Crystal record: KBa2AsO5 (Immm)

KBa2AsO5 was derived from KBa2BiO5 (Immm) by replacing Bi by As.

We optimised the atoms and lattice with plane-wave r2SCAN in our DFT code, keeping the symmetry. We then ran G0W0@HSE06 (VASP) on the result. For comparison we relaxed it with PBEsol (our DFT code) and the machine-learned potential SevenNet-l3i5.

Computing times, on virtual CPUs of a shared AMD EPYC server
Method | k-points | One run
r2SCAN (our DFT code) | 7×7×7 | 61 s on 1 CPU
PBEsol (our DFT code) | 7×7×7 | 36 s on 1 CPU
r2SCAN+rVV10 (our DFT code) | 7×7×7 | 38 s on 1 CPU
revPBE0 (VASP) | 4×4×4 | not given
HSE06 (our DFT code) | 4×4×4 | 55 s on 1 CPU
G0W0@HSE06 (VASP) | 3×3×3 | not given
evGW@r2SCAN (VASP) | 3×3×3 | not given
G0W0+BSE (VASP) | 6×6×6 | not given
SevenNet-l3i5 | n/a | under 1 s on 1 CPU
One run is the wall time to compute the 9-atom cell from scratch, at fixed geometry with those k-points, plus any analysis of its bands, orbitals and charges, which differs between methods. The time of a method with +BSE in its name includes its semilocal bands and screening, but not the run whose gap it borrows.

A machine-learned potential finds that this structure, once disturbed, distorts and gains at least 57 meV per atom. The G0W0@HSE06 k-mesh misses a band edge, which was reached by a step of 0.22 eV along the r2SCAN bands.

Property | r2SCAN | G0W0@HSE06 | PBEsol | SevenNet-l3i5
Band gap (eV) | 2.73 | 4.45 | 2.20 | n/a
Formation energy (eV/atom) | −2.160 | n/a | −2.068 | −1.971
Volume per atom (Å³) | 16.13 | n/a | 15.90 | 17.17
Bulk modulus (GPa) | n/a | n/a | 78 | 60
Harmonic-mean electron mass (m_e) | 0.528 | n/a | 0.529 | n/a
Mean electronic permittivity | 3.76 | n/a | 4.12 | n/a
Shear modulus (GPa) | n/a | n/a | 29 | 29
Debye temperature from elasticity (K) | n/a | n/a | 309 | 310

In r2SCAN the gap is indirect; the valence edge is mainly O p. evGW@r2SCAN tends to overestimate gaps. The self-consistent evGW@r2SCAN in the program VASP gives a band gap of 4.58 eV. Excitons were added by the Bethe-Salpeter equation (G0W0+BSE, in VASP), on r2SCAN bands moved rigidly to the gap of G0W0@HSE06. In tests, such excitons' binding energies lay 10 to 90% above those of published calculations. The ions are held still. In a polar crystal their screening weakens the real binding, at times severalfold if it is well under 1 eV. The equation's k-mesh and limited bands can put its refractive index 5% off, or 10% near the absorption edge. Too narrow a borrowed gap puts the excitons too low by as much, and an index too high. In G0W0+BSE, the lowest direct exciton's binding energy is 0.77 eV and the mean refractive index at 589 nm is 1.95. The binding energy counts from the smallest direct gap, and that exciton is dark or weak.

At 0 K, r2SCAN finds it unstable, with imaginary vibration at the zone centre (down to 243i cm⁻¹).

Orthorhombic, Immm (No. 71), with a = 3.978 Å, b = 6.278 Å, c = 11.625 Å
O 2d (0, 1/2, 0), 8l (0, 0.205, 0.3863)
K 2a (0, 0, 0)
Ba 4j (0, 1/2, 0.2240)
As 2c (0, 0, 1/2)

Ba has 7 O at 2.60 to 2.69 Å; As has 6 O at 1.85 to 1.99 Å.